Orthorhombic CaRhBi from first principles

The starting structure is a calculated one, made by putting other elements into a structure from the Materials Project or the Crystallography Open Database and relaxing it with the learned potential PET-OMat.

How was it computed?
Our DFT code relaxed the cell in r2SCAN, with our DFT code's soft PAW datasets, plane waves to 500 eV, Gaussian smearing of 0.1 eV. That geometry also served for the hybrid HSE06 (our DFT code). A copy was also relaxed with PBEsol (our DFT code).

Computing times, on virtual CPUs of a shared AMD EPYC server
Method | k-points | One run
r2SCAN (our DFT code) | 5×7×4 | 1.8 min on 1 CPU
r2SCAN (GPAW) | 5×7×4 | not given
PBEsol (our DFT code) | 5×7×4 | 68 s on 1 CPU
HSE06 (our DFT code) | 5×7×4 | 1.7 min on 8 CPUs
HSEsol (our DFT code) | 5×7×4 | 1.7 min on 8 CPUs
One run is the wall time to compute the 12-atom cell from scratch, at fixed geometry with those k-points, plus any analysis of its bands, orbitals and charges, which differs between methods.

HSE06 tends to make a metal's bands too wide and its moments too large, so a GGA is often nearer to measurement. The density of states is a broadened average over interpolated bands, and can be 20% or more from the value at the Fermi level itself.

Where are the atoms?
The crystal is orthorhombic (Pnma). Its primitive cell in extended XYZ format, in Å:
12
Lattice="7.4046 0 0 0 4.7077 0 0 0 7.953" pbc="T T T"
Ca 3.811 1.177 5.56
Ca 3.594 3.531 2.393
Ca 7.296 3.531 1.584
Ca 0.108 1.177 6.369
Rh 5.957 1.177 3.288
Rh 1.448 3.531 4.665
Rh 5.15 3.531 7.265
Rh 2.254 1.177 0.688
Bi 5.09 1.177 0.697
Bi 2.315 3.531 7.256
Bi 6.017 3.531 4.674
Bi 1.388 1.177 3.279

What does the calculation predict?
Property | Method and value
Formation energy (eV/atom) | r2SCAN gives −0.648, PBEsol gives −0.583
Volume per atom (Å³) | r2SCAN gives 23.10, PBEsol gives 22.51
Bulk modulus (GPa) | PBEsol gives 81
Density of states within 0.4 eV of E_F (states/eV per atom) | r2SCAN gives 0.58, HSE06 gives 0.45, PBEsol gives 0.60
Shear modulus (GPa) | PBEsol gives 26
Debye temperature from elasticity (K) | PBEsol gives 207

It has no band gap in r2SCAN. It has none in HSE06 or HSEsol either.

What is known of its stability?
At 0 K, PBEsol finds no imaginary vibration at the zone centre.